Ag2TaNbO6 (R32)

This crystal was modelled from LiTaO3 (R3c) by replacing Li by Ag, then making a 2 + 2 superlattice of Ta and Nb (0001) planes.

Method
VASP relaxed the cell in r2SCAN, with PBE PAW potentials (O, Nb_sv, Ag, Ta_pv), a 520 eV cutoff, Gaussian smearing of 0.02 eV. That geometry also served for the hybrid PBE0@PBE (GPAW). A copy was also relaxed with PBEsol (VASP).

Computing times, on virtual CPUs of a shared Intel Xeon server
Method | k-points | One run
r2SCAN (VASP) | 4×4×4 | not given
PBEsol (VASP) | 4×4×4 | not given
LAK (VASP) | 4×4×4 | not given
PBE0@PBE (GPAW) | 3×3×3 | 18 min on 8 CPUs
One run is the wall time to compute the 20-atom cell from scratch, at fixed geometry with those k-points, plus any analysis of its bands, orbitals and charges, which differs between methods.

The PBE0@PBE k-mesh misses a band edge, which was reached by a step of 0.43 eV along the r2SCAN bands.

Properties
Band gap (eV): r2SCAN gives 1.81, PBE0@PBE gives 4.21, PBEsol gives 1.35
Formation energy (eV/atom): r2SCAN gives −2.187, PBEsol gives −1.988
Volume per atom (Å³): r2SCAN gives 12.14, PBEsol gives 11.94
Harmonic-mean electron mass (m_e): r2SCAN gives 0.482, PBEsol gives 0.451

In r2SCAN the valence edge is mainly Ag d and O p; the conduction edge is mainly Nb d and Ta d.

Stability
At 0 K, the machine-learned potential MACE-MPA-0 finds it unstable, with imaginary vibration at the zone centre (down to 121i cm⁻¹).

Structure
data_Ag2TaNbO6
_symmetry_space_group_name_H-M 'R32'
_symmetry_Int_Tables_number 155
_cell_length_a 5.522
_cell_length_b 5.522
_cell_length_c 27.584
_cell_angle_alpha 90
_cell_angle_beta 90
_cell_angle_gamma 120
loop_
_atom_site_label
_atom_site_fract_x
_atom_site_fract_y
_atom_site_fract_z
Ag1 0 0 0.2505
Ag2 0 0 0.5
Ag3 0 0 0
O1 0.1063 0.3332 0.0833
O2 0 0.5601 0.5
O3 0 0.5604 0
Nb1 0 0 0.375
Ta1 0 0 0.1251